Relaxed structures: Rh4PtAl5

Films of Rh4PtAl5 with (110) faces were cut to different thicknesses. Each has the bulk's composition, and bare surfaces. The in-plane lattice was held at the bulk's, and all atoms relaxed.

The (110) surface of Rh4PtAl5 (P4/mmm), 4.2 Å film, relaxed in r2SCAN:
20
Lattice="15.4616 0 0 0 4.1728 0 0 0 15.0809" pbc="T T F"
Al 1.585 0 6.504
Al 13.877 0 6.504
Pt 0 2.086 6.484
Rh 3.056 2.086 6.506
Rh 6.172 2.086 6.516
Rh 9.29 2.086 6.516
Rh 12.405 2.086 6.506
Al 4.627 0 6.555
Al 7.731 0 6.557
Al 10.834 0 6.555
Al 4.627 2.086 8.526
Al 7.731 2.086 8.524
Al 10.834 2.086 8.526
Pt 0 0 8.597
Rh 3.056 0 8.575
Rh 6.172 0 8.565
Rh 9.29 0 8.565
Rh 12.405 0 8.575
Al 1.585 2.086 8.576
Al 13.877 2.086 8.576

The (110) surface of Rh4PtAl5 (P4/mmm), 4.2 Å film, relaxed in PBEsol:
20
Lattice="15.4541 0 0 0 4.1616 0 0 0 15.0809" pbc="T T F"
Al 1.585 0 6.472
Al 4.626 0 6.525
Al 7.727 0 6.525
Al 10.829 0 6.525
Al 13.869 0 6.472
Pt 0 2.081 6.507
Rh 3.056 2.081 6.527
Rh 6.17 2.081 6.538
Rh 9.284 2.081 6.538
Rh 12.398 2.081 6.527
Rh 6.17 0 8.543
Rh 9.284 0 8.543
Pt 0 0 8.574
Rh 3.056 0 8.553
Rh 12.398 0 8.553
Al 1.585 2.081 8.609
Al 4.626 2.081 8.556
Al 7.727 2.081 8.556
Al 10.829 2.081 8.556
Al 13.869 2.081 8.609

The (110) surface of Rh4PtAl5 (P4/mmm), 6.2 Å film, relaxed in r2SCAN:
30
Lattice="15.4616 0 0 0 4.1728 0 0 0 17.1617" pbc="T T F"
Al 1.535 0 6.333
Al 13.927 0 6.333
Al 4.595 0 6.478
Al 7.731 0 6.496
Al 10.867 0 6.478
Pt 0 2.086 6.548
Rh 3.048 2.086 6.558
Rh 6.166 2.086 6.585
Rh 9.296 2.086 6.585
Rh 12.413 2.086 6.558
Pt 0 0 8.581
Rh 3.06 0 8.581
Rh 6.17 0 8.581
Rh 9.292 0 8.581
Rh 12.401 0 8.581
Al 1.591 2.086 8.581
Al 4.608 2.086 8.581
Al 7.731 2.086 8.581
Al 10.853 2.086 8.581
Al 13.871 2.086 8.581
Pt 0 2.086 10.613
Rh 3.048 2.086 10.604
Rh 6.166 2.086 10.577
Rh 9.296 2.086 10.577
Rh 12.413 2.086 10.604
Al 4.595 0 10.684
Al 7.731 0 10.666
Al 10.867 0 10.684
Al 1.535 0 10.829
Al 13.927 0 10.829

The (110) surface of Rh4PtAl5 (P4/mmm), 6.2 Å film, relaxed in PBEsol:
30
Lattice="15.4541 0 0 0 4.1616 0 0 0 17.1617" pbc="T T F"
Al 1.547 0 6.334
Al 13.907 0 6.334
Al 4.603 0 6.469
Al 7.727 0 6.484
Al 10.851 0 6.469
Pt 0 2.081 6.556
Rh 3.052 2.081 6.566
Rh 6.165 2.081 6.593
Rh 9.289 2.081 6.593
Rh 12.402 2.081 6.566
Pt 0 0 8.581
Rh 3.064 0 8.581
Rh 6.17 0 8.581
Rh 9.284 0 8.581
Rh 12.391 0 8.581
Al 1.593 2.081 8.581
Al 4.611 2.081 8.581
Al 7.727 2.081 8.581
Al 10.843 2.081 8.581
Al 13.861 2.081 8.581
Pt 0 2.081 10.605
Rh 3.052 2.081 10.596
Rh 6.165 2.081 10.569
Rh 9.289 2.081 10.569
Rh 12.402 2.081 10.596
Al 4.603 0 10.693
Al 7.727 0 10.677
Al 10.851 0 10.693
Al 1.547 0 10.828
Al 13.907 0 10.828

The (110) surface of Rh4PtAl5 (P4/mmm), 8.3 Å film, relaxed in r2SCAN:
40
Lattice="15.4616 0 0 0 4.1728 0 0 0 19.2426" pbc="T T F"
Al 1.557 0 6.344
Al 13.904 0 6.344
Al 4.627 0 6.462
Al 7.731 0 6.49
Al 10.834 0 6.462
Rh 3.06 2.086 6.538
Rh 12.401 2.086 6.538
Pt 0 2.086 6.551
Rh 6.177 2.086 6.563
Rh 9.285 2.086 6.563
Al 1.623 2.086 8.53
Al 4.639 2.086 8.543
Al 10.822 2.086 8.543
Al 13.839 2.086 8.53
Pt 0 0 8.636
Rh 3.102 0 8.608
Rh 6.184 0 8.616
Rh 9.277 0 8.616
Rh 12.36 0 8.608
Al 7.731 2.086 8.553
Pt 0 2.086 10.606
Rh 3.102 2.086 10.634
Rh 6.184 2.086 10.626
Rh 9.277 2.086 10.626
Rh 12.36 2.086 10.634
Al 1.623 0 10.712
Al 4.639 0 10.699
Al 7.731 0 10.689
Al 10.822 0 10.699
Al 13.839 0 10.712
Pt 0 0 12.692
Rh 3.06 0 12.704
Rh 6.177 0 12.679
Rh 9.285 0 12.679
Rh 12.401 0 12.704
Al 4.627 2.086 12.781
Al 7.731 2.086 12.752
Al 10.834 2.086 12.781
Al 1.557 2.086 12.898
Al 13.904 2.086 12.898

The (110) surface of Rh4PtAl5 (P4/mmm), 8.3 Å film, relaxed in PBEsol:
40
Lattice="15.4541 0 0 0 4.1616 0 0 0 19.2426" pbc="T T F"
Al 1.563 0 6.344
Al 13.891 0 6.344
Al 4.628 0 6.452
Al 7.727 0 6.479
Al 10.826 0 6.452
Pt 0 2.081 6.569
Rh 3.065 2.081 6.551
Rh 6.176 2.081 6.574
Rh 9.278 2.081 6.574
Rh 12.39 2.081 6.551
Al 1.626 2.081 8.542
Al 13.828 2.081 8.542
Pt 0 0 8.637
Rh 3.108 0 8.609
Rh 6.184 0 8.617
Rh 9.27 0 8.617
Rh 12.346 0 8.609
Al 4.642 2.081 8.551
Al 7.727 2.081 8.561
Al 10.812 2.081 8.551
Pt 0 2.081 10.606
Rh 3.108 2.081 10.633
Rh 6.184 2.081 10.626
Rh 9.27 2.081 10.626
Rh 12.346 2.081 10.633
Al 1.626 0 10.701
Al 4.642 0 10.691
Al 7.727 0 10.682
Al 10.812 0 10.691
Al 13.828 0 10.701
Pt 0 0 12.674
Rh 3.065 0 12.691
Rh 6.176 0 12.668
Rh 9.278 0 12.668
Rh 12.39 0 12.691
Al 4.628 2.081 12.791
Al 7.727 2.081 12.763
Al 10.826 2.081 12.791
Al 1.563 2.081 12.898
Al 13.891 2.081 12.898
